Orthorhombic GdIrRh2Ge2 from first principles

The starting structure is that of YRh3Si2 (Imma), with Y replaced by Gd, Si replaced by Ge, and the Rh on one of its sites replaced by Ir.

VASP relaxed the atoms and the lattice in PBE+U, with PBE PAW potentials (Ge_d, Rh_pv, Gd, Ir), a 520 eV cutoff, Gaussian smearing of 0.1 eV, U = 6 eV on Gd f and 6×6×6 k-points along the computed cell's own vectors. The spins are collinear and spin–orbit coupling is left out, so no moment has an orbital part. An atom's moment is the part within a sphere round it, so the atoms' moments needn't add up to the cell's. In a test, a search of spin orders like the one below ended with antiparallel spins for three in four known antiferromagnets, and with parallel ones for seven in eight ferromagnets.

Computing times, on virtual CPUs of a shared server
Method | k-points | Work | Runs | Total CPU time
PBE+U (VASP) | 6×6×6 | 1 cell of 12 atoms, relaxed | 7 | 33 h
A total includes any relaxation, mostly from another method's geometry, and further runs for band edges, spin states, other properties or references, whose cells and meshes can differ.

The PBE+U formation energy is against the pure elements, each relaxed by the same method, and has no fitted corrections. In a test on known compounds, such values lay typically 0.05 eV per atom from measured enthalpies, and over 0.18 in one case of ten. It doesn't show whether the crystal is stable against other compounds.

Net spin moment of the 12-atom cell: PBE+U gives 14.16 μB
Formation energy: PBE+U gives −0.746 eV/atom
Volume: PBE+U gives 17.32 Å³ per atom

In PBE+U the state given has parallel spins, and no gap or one of under 0.1 eV. Its spins started with sizes of 7 μB on Gd. The crystal was first relaxed from a start with parallel spins, and two other patterns of signs were then tried at that geometry. The first state is the one given. The nearest other had antiparallel spins that cancel, and lay 4 meV per atom of Gd above it. So small a difference leaves the true order open. The relaxation kept the symmetry of the atoms and their starting spins. Any distortions of under 0.02 Å were then averaged out.

The crystal is orthorhombic (Imma). Its 12-atom cell in JSON:
{"lattice_angstrom": [[-3.7601, 4.9042, 2.8171], [3.7601, -4.9042, 2.8171], [3.7601, 4.9042, -2.8171]], "species": ["Ge", "Ge", "Ge", "Ge", "Rh", "Rh", "Rh", "Rh", "Gd", "Gd", "Ir", "Ir"], "fractional": [[0.3767, 0.7955, 0.5813], [0.6233, 0.2045, 0.4187], [0.2858, 0.2045, 0.0813], [0.7142, 0.7955, 0.9187], [0.5, 0.7198, 0.2198], [0.0, 0.7198, 0.7198], [0.5, 0.2802, 0.7802], [0.0, 0.2802, 0.2802], [0.0422, 0.2922, 0.75], [0.9578, 0.7078, 0.25], [0.5, 0.5, 0.5], [0.5, 0.0, 0.0]]}

Spin moments in μB, in the same order of atoms:
PBE+U: −0.01 −0.01 −0.01 −0.01 −0.04 −0.04 −0.04 −0.04 6.90 6.90 −0.05 −0.05